Relaxed structures: LaSc2Al3

In LaSc2Al3, every Al atom was replaced by Mg or Si. Each began in the structure of LaSc2Al3, and the atoms and the lattice relaxed within its symmetry.

LaSc2Al3 (P4/mmm), relaxed in LDA (GPAW):
{"group": "P4/mmm", "cell": {"a": 3.419, "c": 10.553}, "sites": [["Al", "1d", 0.5, 0.5, 0.5], ["Al", "2h", 0.5, 0.5, 0.2026], ["La", "1a", 0, 0, 0], ["Sc", "2g", 0, 0, 0.3488]]}

LaSc2Al3 (P4/mmm), relaxed in rMS-RPBEl (VASP):
{"group": "P4/mmm", "cell": {"a": 3.521, "c": 10.705}, "sites": [["Al", "1d", 0.5, 0.5, 0.5], ["Al", "2h", 0.5, 0.5, 0.2002], ["La", "1a", 0, 0, 0], ["Sc", "2g", 0, 0, 0.3468]]}

LaSc2Al3 (P4/mmm), relaxed in HSE06 (our DFT code):
{"group": "P4/mmm", "cell": {"a": 3.493, "c": 10.713}, "sites": [["Al", "1d", 0.5, 0.5, 0.5], ["Al", "2h", 0.5, 0.5, 0.2022], ["La", "1a", 0, 0, 0], ["Sc", "2g", 0, 0, 0.3487]]}

LaSc2Mg3 (P4/mmm), relaxed in rMS-RPBEl (VASP):
{"group": "P4/mmm", "cell": {"a": 3.592, "c": 12.269}, "sites": [["La", "1a", 0, 0, 0], ["Mg", "1d", 0.5, 0.5, 0.5], ["Mg", "2h", 0.5, 0.5, 0.1959], ["Sc", "2g", 0, 0, 0.3537]]}

LaSc2Mg3 (P4/mmm), relaxed in HSE06 (our DFT code):
{"group": "P4/mmm", "cell": {"a": 3.563, "c": 12.249}, "sites": [["La", "1a", 0, 0, 0], ["Mg", "1d", 0.5, 0.5, 0.5], ["Mg", "2h", 0.5, 0.5, 0.1977], ["Sc", "2g", 0, 0, 0.3559]]}

LaSc2Mg3 (P4/mmm), relaxed in LDA (CP2K):
{"group": "P4/mmm", "cell": {"a": 3.466, "c": 12.228}, "sites": [["La", "1a", 0, 0, 0], ["Mg", "1d", 0.5, 0.5, 0.5], ["Mg", "2h", 0.5, 0.5, 0.1999], ["Sc", "2g", 0, 0, 0.3568]]}

LaSc2Si3 (P4/mmm), unstable to distortion according to a learned potential, relaxed in PBEsol (our DFT code):
{"group": "P4/mmm", "cell": {"a": 3.562, "c": 9.137}, "sites": [["La", "1a", 0, 0, 0], ["Sc", "2g", 0, 0, 0.346], ["Si", "1d", 0.5, 0.5, 0.5], ["Si", "2h", 0.5, 0.5, 0.2172]]}

LaSc2Si3 (P4/mmm), unstable to distortion according to a learned potential, relaxed in rMS-RPBEl (VASP):
{"group": "P4/mmm", "cell": {"a": 3.624, "c": 9.273}, "sites": [["La", "1a", 0, 0, 0], ["Sc", "2g", 0, 0, 0.3448], ["Si", "1d", 0.5, 0.5, 0.5], ["Si", "2h", 0.5, 0.5, 0.2166]]}

LaSc2Si3 (P4/mmm), unstable to distortion according to a learned potential, relaxed in HSE06 (our DFT code):
{"group": "P4/mmm", "cell": {"a": 3.606, "c": 9.21}, "sites": [["La", "1a", 0, 0, 0], ["Sc", "2g", 0, 0, 0.3451], ["Si", "1d", 0.5, 0.5, 0.5], ["Si", "2h", 0.5, 0.5, 0.2193]]}

LaSc2Si3 (P4/mmm), unstable to distortion according to a learned potential, relaxed in LDA (CP2K):
{"group": "P4/mmm", "cell": {"a": 3.549, "c": 9.053}, "sites": [["La", "1a", 0, 0, 0], ["Sc", "2g", 0, 0, 0.3471], ["Si", "1d", 0.5, 0.5, 0.5], ["Si", "2h", 0.5, 0.5, 0.2194]]}

LaSc2Si3 (P4/mmm), held on the lattice of LaSc2Al3, relaxed in r2SCAN (our DFT code):
{"group": "P4/mmm", "cell": {"a": 3.502, "c": 10.693}, "sites": [["La", "1a", 0, 0, 0], ["Sc", "2g", 0, 0, 0.3547], ["Si", "1d", 0.5, 0.5, 0.5], ["Si", "2h", 0.5, 0.5, 0.2103]]}

LaSc2Si3 (P4/mmm), held on the lattice of LaSc2Al3, relaxed in PBEsol (our DFT code):
{"group": "P4/mmm", "cell": {"a": 3.46, "c": 10.611}, "sites": [["La", "1a", 0, 0, 0], ["Sc", "2g", 0, 0, 0.3534], ["Si", "1d", 0.5, 0.5, 0.5], ["Si", "2h", 0.5, 0.5, 0.2073]]}

LaSc2Si3 (P4/mmm), held on the lattice of LaSc2Al3, relaxed in rMS-RPBEl (VASP):
{"group": "P4/mmm", "cell": {"a": 3.521, "c": 10.706}, "sites": [["La", "1a", 0, 0, 0], ["Sc", "2g", 0, 0, 0.3529], ["Si", "1d", 0.5, 0.5, 0.5], ["Si", "2h", 0.5, 0.5, 0.2073]]}

LaSc2Si3 (P4/mmm), held on the lattice of LaSc2Al3, relaxed in HSE06 (our DFT code):
{"group": "P4/mmm", "cell": {"a": 3.493, "c": 10.714}, "sites": [["La", "1a", 0, 0, 0], ["Sc", "2g", 0, 0, 0.3555], ["Si", "1d", 0.5, 0.5, 0.5], ["Si", "2h", 0.5, 0.5, 0.2096]]}

LaSc2Si3 (P4/mmm), held on the lattice of LaSc2Al3, relaxed in LDA (CP2K):
{"group": "P4/mmm", "cell": {"a": 3.438, "c": 10.478}, "sites": [["La", "1a", 0, 0, 0], ["Sc", "2g", 0, 0, 0.3559], ["Si", "1d", 0.5, 0.5, 0.5], ["Si", "2h", 0.5, 0.5, 0.2122]]}
